Relaxed structures: Pu3Sn

Biaxial strain was applied to Pu3Sn in the (100) plane. Positive strain is tensile. The atoms and the rest of the lattice relaxed, so that the only stress is the imposed one.

Pu3Sn (P4mm), spin-polarized, relaxed in r2SCAN:
{"group": "P4mm", "cell": {"a": 4.681, "c": 9.622}, "sites": [["Pu", "1b", 0.5, 0.5, 0.0041], ["Pu", "1b", 0.5, 0.5, 0.5045], ["Pu", "2c", 0, 0.5, 0.2497], ["Pu", "2c", 0, 0.5, 0.7496], ["Sn", "1a", 0, 0, 0.4964], ["Sn", "1a", 0, 0, 0.9964]]}

Pu3Sn (P4mm), +0.5% biaxial strain in the (100) plane, spin-polarized, relaxed in PBEsol:
{"group": "Pmm2", "cell": {"a": 4.511, "b": 4.556, "c": 4.596}, "sites": [["Pu", "1b", 0, 0.5, 0.5069], ["Pu", "1c", 0.5, 0, 0.5059], ["Pu", "1d", 0.5, 0.5, 0.9871], ["Sn", "1a", 0, 0, 0.0001]]}

Pu3Sn (P4mm), +1% biaxial strain in the (100) plane, spin-polarized, relaxed in PBEsol:
{"group": "Pmm2", "cell": {"a": 4.489, "b": 4.579, "c": 4.618}, "sites": [["Pu", "1b", 0, 0.5, 0.5073], ["Pu", "1c", 0.5, 0, 0.5052], ["Pu", "1d", 0.5, 0.5, 0.9878], ["Sn", "1a", 0, 0, 0.9997]]}

Pu3Sn (P4mm), +1.5% biaxial strain in the (100) plane, spin-polarized, relaxed in PBEsol:
{"group": "Pmm2", "cell": {"a": 4.467, "b": 4.601, "c": 4.641}, "sites": [["Pu", "1b", 0, 0.5, 0.5077], ["Pu", "1c", 0.5, 0, 0.5046], ["Pu", "1d", 0.5, 0.5, 0.9884], ["Sn", "1a", 0, 0, 0.9993]]}

Pu3Sn (P4mm), +1.5% biaxial strain in the (100) plane, spin-polarized, relaxed in r2SCAN:
{"group": "Pmm2", "cell": {"a": 4.619, "b": 4.754, "c": 4.88}, "sites": [["Pu", "1b", 0, 0.5, 0.502], ["Pu", "1c", 0.5, 0, 0.496], ["Pu", "1d", 0.5, 0.5, 0.0109], ["Sn", "1a", 0, 0, 0.9912]]}

Pu3Sn (P4mm), +1.5% biaxial strain in the (100) plane, other dimensions held, spin-polarized, relaxed in PBEsol:
{"group": "Pmm2", "cell": {"a": 4.533, "b": 4.601, "c": 4.641}, "sites": [["Pu", "1b", 0, 0.5, 0.5064], ["Pu", "1c", 0.5, 0, 0.5049], ["Pu", "1d", 0.5, 0.5, 0.9898], ["Sn", "1a", 0, 0, 0.999]]}
